Relaxed structures: Ca2Ag3Ga

Superlattices of Ca2Ag3Ga and Ca2Cu3Ga were built with (0001) interfaces. Each has n planes of Ag and then n of Cu, and n was varied. Indices refer to the conventional cell of the ordered crystal (R-3m). On the cubic axes of the simpler crystal in which Ga and Ag aren't told apart, (0001) is of the type {111}. Each stands free: its atoms and lattice relaxed, so the two kinds of layer share one in-plane lattice. The two pure crystals are given unstrained, in the same structure.

Ca4Cu3Ag3Ga2 (R-3m), 1 + 1 superlattice, relaxed in PBEsol:
{"group": "R-3m", "cell": {"a": 5.51, "c": 26.208}, "sites": [["Ag", "9d", 0, 0.5, 0.5], ["Ca", "6c", 0, 0, 0.0602], ["Ca", "6c", 0, 0, 0.4343], ["Cu", "9e", 0, 0.5, 0], ["Ga", "6c", 0, 0, 0.2583]]}

Ca4Cu3Ag3Ga2 (R-3m), 2 + 2 superlattice, relaxed in r2SCAN:
{"group": "R-3m", "cell": {"a": 5.566, "c": 53.03}, "sites": [["Ag", "18h", 0.0019, 0.5009, 0.8773], ["Ca", "6c", 0, 0, 0.09], ["Ca", "6c", 0, 0, 0.1556], ["Ca", "6c", 0, 0, 0.342], ["Ca", "6c", 0, 0, 0.4027], ["Cu", "18h", 0.017, 0.5085, 0.6273], ["Ga", "3a", 0, 0, 0], ["Ga", "3b", 0, 0, 0.5], ["Ga", "6c", 0, 0, 0.259]]}

Ca4Cu3Ag3Ga2 (R-3m), 2 + 2 superlattice, relaxed in PBEsol:
{"group": "R-3m", "cell": {"a": 5.52, "c": 52.26}, "sites": [["Ag", "18h", 0.0016, 0.5008, 0.8772], ["Ca", "6c", 0, 0, 0.0901], ["Ca", "6c", 0, 0, 0.1556], ["Ca", "6c", 0, 0, 0.3422], ["Ca", "6c", 0, 0, 0.4028], ["Cu", "18h", 0.012, 0.506, 0.6271], ["Ga", "3a", 0, 0, 0], ["Ga", "3b", 0, 0, 0.5], ["Ga", "6c", 0, 0, 0.2574]]}
